Crystal record: Ca2RuRhO6 (C2/m)

Ca2RuRhO6 was modelled from CaIrO3 (Cmc21) by replacing 50% of the Ir by Ru in an ordered pattern, then replacing Ir by Rh.

Structure relaxed by r2SCAN in the program VASP. Relaxed separately: PBEsol (Quantum ESPRESSO) and the machine-learned potential PET-OMat-S.

Computing times, on virtual CPUs of a shared AMD EPYC server
Method | k-points | One run
r2SCAN (VASP) | 10×10×4 | not given
r2SCAN (GPAW) | 10×10×4 | 19 min on 8 CPUs
PBEsol (Quantum ESPRESSO) | 10×10×4 | not given
r2SCAN+rVV10 (VASP) | 10×10×4 | not given
mBEEF (VASP) | 10×10×4 | not given
PET-OMat-S | n/a | under 1 s on 1 CPU
One run is the wall time to compute the 10-atom cell from scratch, at fixed geometry with those k-points, plus any analysis of its bands, orbitals and charges, which differs between methods.

The density of states is a broadened average over interpolated bands, and can be 20% or more from the value at the Fermi level itself.

Monoclinic, C2/m (No. 12), with a = 9.781 Å, b = 3.131 Å, c = 7.265 Å, β = 90.3°
O 4i (0.070, 0, 0.245), 4i (0.375, 0, 0.053), 4i (0.370, 0, 0.451)
Ca 4i (0.249, 0, 0.745)
Ru 2a (0, 0, 0)
Rh 2c (0, 0, 1/2)

Method | Formation energy (eV/atom) | Volume per atom (Å³) | Bulk modulus (GPa) | Density of states at E_F (states/eV per atom)
r2SCAN | −2.004 | 11.12 | n/a | 0.62
PBEsol | −1.859 | 10.91 | n/a | 0.72
PET-OMat-S | n/a | 11.41 | 153 | n/a

It has no band gap in r2SCAN, and the states at the Fermi level are mainly Ru d, O p and Rh d. PBEsol+DMFT in the program w2dynamics has no result, as its self-consistent loop didn't settle.

At 0 K, PET-OMat-S finds no imaginary vibration in a supercell of 80 atoms.